Relaxed structures: Ti3MoSi8

Biaxial strain was applied to Ti3MoSi8 in the (001) plane. Positive strain is tensile. Indices refer to the conventional cell of the ordered crystal (C222). The atoms and the rest of the lattice relaxed, so that the only stress is the imposed one.

Ti3MoSi8 (C222), -1% biaxial strain in the (001) plane, relaxed in PBEsol (VASP):
{"group": "C222", "cell": {"a": 4.674, "b": 8.077, "c": 8.519}, "sites": [["Mo", "2d", 0, 0, 0.5], ["Si", "4g", 0, 0.1617, 0], ["Si", "4h", 0, 0.3367, 0.5], ["Si", "8l", 0.2471, 0.4091, 0.2496], ["Ti", "2b", 0, 0.5, 0], ["Ti", "4k", 0.25, 0.25, 0.7494]]}

Ti3MoSi8 (C222), -0.5% biaxial strain in the (001) plane, relaxed in PBEsol (VASP):
{"group": "C222", "cell": {"a": 4.698, "b": 8.118, "c": 8.503}, "sites": [["Mo", "2d", 0, 0, 0.5], ["Si", "4g", 0, 0.1618, 0], ["Si", "4h", 0, 0.3367, 0.5], ["Si", "8l", 0.2471, 0.409, 0.2497], ["Ti", "2b", 0, 0.5, 0], ["Ti", "4k", 0.25, 0.25, 0.7494]]}

Ti3MoSi8 (C222), +0.5% biaxial strain in the (001) plane, relaxed in PBEsol (VASP):
{"group": "C222", "cell": {"a": 4.745, "b": 8.199, "c": 8.474}, "sites": [["Mo", "2d", 0, 0, 0.5], ["Si", "4g", 0, 0.1618, 0], ["Si", "4h", 0, 0.3367, 0.5], ["Si", "8l", 0.2471, 0.4089, 0.2498], ["Ti", "2b", 0, 0.5, 0], ["Ti", "4k", 0.25, 0.25, 0.7493]]}

Ti3MoSi8 (C222), +1% biaxial strain in the (001) plane, relaxed in PBEsol (VASP):
{"group": "C222", "cell": {"a": 4.768, "b": 8.24, "c": 8.46}, "sites": [["Mo", "2d", 0, 0, 0.5], ["Si", "4g", 0, 0.1618, 0], ["Si", "4h", 0, 0.3367, 0.5], ["Si", "8l", 0.2472, 0.4088, 0.2499], ["Ti", "2b", 0, 0.5, 0], ["Ti", "4k", 0.25, 0.25, 0.7493]]}

Ti3MoSi8 (C222), +1% biaxial strain in the (001) plane, other dimensions held, relaxed in PBEsol (VASP):
{"group": "C222", "cell": {"a": 4.768, "b": 8.24, "c": 8.488}, "sites": [["Mo", "2d", 0, 0, 0.5], ["Si", "4g", 0, 0.1617, 0], ["Si", "4h", 0, 0.3367, 0.5], ["Si", "8l", 0.2472, 0.4088, 0.25], ["Ti", "2b", 0, 0.5, 0], ["Ti", "4k", 0.25, 0.25, 0.7493]]}
